Computed properties of YSc4Al3N8 (R3m)

The starting structure is that of ScN (Fm-3m), with 3/8 of the Sc replaced by Al and 1/8 of the Sc replaced by Y in one ordered arrangement.

Method
Our DFT code relaxed the cell in r2SCAN, with our DFT code's soft PAW datasets, plane waves to 500 eV, Gaussian smearing of 0.02 eV. A copy was also relaxed with PBEsol (our DFT code) and the machine-learned potential SevenNet-l3i5+D3(BJ).

Computing times, on virtual CPUs of a shared AMD EPYC server
Method | k-points | One run
r2SCAN (our DFT code) | 9×9×9 | 3.2 min on 1 CPU
r2SCAN (VASP) | 9×9×9 | not given
PBEsol (our DFT code) | 9×9×9 | 1.8 min on 1 CPU
mBEEF (VASP) | 9×9×9 | not given
HSE06 (our DFT code) | 4×4×4 | 68 s on 2 CPUs
DD-r2SCANH (our DFT code) | 5×5×5 | 55 s on 4 CPUs
G0W0@r2SCAN (VASP) | 4×4×4 | not given
SevenNet-l3i5+D3(BJ) | n/a | under 1 s on 1 CPU
One run is the wall time to compute the 16-atom cell from scratch, at fixed geometry with those k-points, plus any analysis of its bands, orbitals and charges, which differs between methods. One run of DD-r2SCANH (our DFT code) leaves out the run for its permittivity. Semilocal runs correct the energies, forces and stresses of HSE06 (our DFT code) for a coarse k-mesh, and a single run's time leaves them out.

Structure
Trigonal, R3m (No. 160, hexagonal axes), with a = 3.109 Å, c = 60.774 Å
N 3a (0, 0, 0.3190), 3a (0, 0, 0.9367), 3a (0, 0, 0.5603), 3a (0, 0, 0.1838), 3a (0, 0, 0.8134), 3a (0, 0, 0.4369), 3a (0, 0, 0.0604), 3a (0, 0, 0.6897)
Al 3a (0, 0, 0.0039), 3a (0, 0, 0.4986), 3a (0, 0, 0.3753)
Sc 3a (0, 0, 0.2484), 3a (0, 0, 0.8720), 3a (0, 0, 0.1252), 3a (0, 0, 0.7486)
Y 3a (0, 0, 0.6279)

Y has 6 N at 2.33 Å; Sc has 6 N at 2.22 to 2.23 Å; Al has 6 N at 2.11 to 2.14 Å.

Stability
At 0 K, PBEsol finds no imaginary vibration at the zone centre.

Properties
Property | Method and value
Formation energy (eV/atom) | r2SCAN gives −1.750, PBEsol gives −1.657, SevenNet-l3i5+D3(BJ) gives −1.700
Bulk modulus (GPa) | PBEsol gives 217, SevenNet-l3i5+D3(BJ) gives 211
Shear modulus (GPa) | PBEsol gives 147, SevenNet-l3i5+D3(BJ) gives 116

mBJ in the program VASP has no result, as it failed a test of convergence.